Relaxed structures: Sc2As

Films of Sc2As with (001) faces were cut to different thicknesses. Each has the bulk's composition, and bare surfaces. The in-plane lattice was held at the bulk's, and all atoms relaxed.

Sc2As (P4/nmm), relaxed in r2SCAN+D3(BJ)-ATM:
{"group": "P4/nmm", "origin": 2, "cell": {"a": 3.967, "c": 7.446}, "sites": [["As", "2c", 0.25, 0.25, 0.2775], ["Sc", "2a", 0.25, 0.75, 0], ["Sc", "2c", 0.25, 0.25, 0.6459]]}

The (001) surface of Sc2As (P4/nmm), 7.4 Å film, relaxed in r2SCAN:
6
Lattice="3.988 0 0 0 3.988 0 0 0 18.2621" pbc="T T F"
Sc 0 1.994 6.636
As 1.994 0 6.981
Sc 0 0 9.131
Sc 1.994 1.994 9.131
As 0 1.994 11.281
Sc 1.994 0 11.626

The (001) surface of Sc2As (P4/nmm), 7.4 Å film, relaxed in PBEsol:
6
Lattice="3.9411 0 0 0 3.9411 0 0 0 18.2621" pbc="T T F"
Sc 0 1.971 6.652
As 1.971 0 7.013
Sc 0 0 9.131
Sc 1.971 1.971 9.131
As 0 1.971 11.249
Sc 1.971 0 11.611

The (001) surface of Sc2As (P4/nmm), 7.4 Å film, relaxed in r2SCAN+D3(BJ)-ATM:
6
Lattice="3.9666 0 0 0 3.9666 0 0 0 18.2621" pbc="T T F"
Sc 0 1.983 6.637
As 1.983 0 6.988
Sc 0 0 9.131
Sc 1.983 1.983 9.131
As 0 1.983 11.275
Sc 1.983 0 11.625

The (001) surface of Sc2As (P4/nmm), 14.8 Å film, relaxed in r2SCAN:
12
Lattice="3.988 0 0 0 3.988 0 0 0 25.6836" pbc="T T F"
Sc 0 1.994 6.605
As 1.994 0 6.984
Sc 0 0 9.109
Sc 1.994 1.994 9.109
As 0 1.994 11.178
Sc 1.994 0 11.757
Sc 0 1.994 13.926
As 1.994 0 14.505
Sc 0 0 16.575
Sc 1.994 1.994 16.575
As 0 1.994 18.699
Sc 1.994 0 19.079

The (001) surface of Sc2As (P4/nmm), 14.8 Å film, relaxed in PBEsol:
12
Lattice="3.9411 0 0 0 3.9411 0 0 0 25.6836" pbc="T T F"
Sc 0 1.971 6.643
As 1.971 0 7.039
Sc 0 0 9.131
Sc 1.971 1.971 9.131
As 0 1.971 11.182
Sc 1.971 0 11.77
Sc 0 1.971 13.913
As 1.971 0 14.501
Sc 0 0 16.552
Sc 1.971 1.971 16.552
As 0 1.971 18.645
Sc 1.971 0 19.041

The (001) surface of Sc2As (P4/nmm), 14.8 Å film, relaxed in r2SCAN+D3(BJ)-ATM:
12
Lattice="3.9666 0 0 0 3.9666 0 0 0 25.6836" pbc="T T F"
Sc 0 1.983 6.616
As 1.983 0 7.002
Sc 0 0 9.121
Sc 1.983 1.983 9.121
As 0 1.983 11.183
Sc 1.983 0 11.763
Sc 0 1.983 13.92
As 1.983 0 14.501
Sc 0 0 16.562
Sc 1.983 1.983 16.562
As 0 1.983 18.682
Sc 1.983 0 19.067

The (001) surface of Sc2As (P4/nmm), 22.3 Å film, relaxed in r2SCAN:
18
Lattice="3.988 0 0 0 3.988 0 0 0 33.105" pbc="T T F"
Sc 0 1.994 6.58
As 1.994 0 6.96
Sc 0 0 9.084
Sc 1.994 1.994 9.084
As 0 1.994 11.154
Sc 1.994 0 11.728
Sc 0 1.994 13.905
As 1.994 0 14.482
Sc 0 0 16.553
Sc 1.994 1.994 16.553
As 0 1.994 18.623
Sc 1.994 0 19.2
Sc 0 1.994 21.377
As 1.994 0 21.951
Sc 0 0 24.021
Sc 1.994 1.994 24.021
As 0 1.994 26.145
Sc 1.994 0 26.525

The (001) surface of Sc2As (P4/nmm), 22.3 Å film, relaxed in PBEsol:
18
Lattice="3.9411 0 0 0 3.9411 0 0 0 33.105" pbc="T T F"
Sc 0 1.971 6.643
As 1.971 0 7.04
Sc 0 0 9.132
Sc 1.971 1.971 9.132
As 0 1.971 11.183
Sc 1.971 0 11.767
Sc 0 1.971 13.917
As 1.971 0 14.503
Sc 0 0 16.553
Sc 1.971 1.971 16.553
As 0 1.971 18.602
Sc 1.971 0 19.188
Sc 0 1.971 21.338
As 1.971 0 21.922
Sc 0 0 23.973
Sc 1.971 1.971 23.973
As 0 1.971 26.065
Sc 1.971 0 26.462

The (001) surface of Sc2As (P4/nmm), 22.3 Å film, relaxed in r2SCAN+D3(BJ)-ATM:
18
Lattice="3.9666 0 0 0 3.9666 0 0 0 33.105" pbc="T T F"
Sc 0 1.983 6.604
As 1.983 0 6.99
Sc 0 0 9.11
Sc 1.983 1.983 9.11
As 0 1.983 11.172
Sc 1.983 0 11.747
Sc 0 1.983 13.912
As 1.983 0 14.489
Sc 0 0 16.553
Sc 1.983 1.983 16.553
As 0 1.983 18.616
Sc 1.983 0 19.193
Sc 0 1.983 21.358
As 1.983 0 21.933
Sc 0 0 23.995
Sc 1.983 1.983 23.995
As 0 1.983 26.115
Sc 1.983 0 26.501
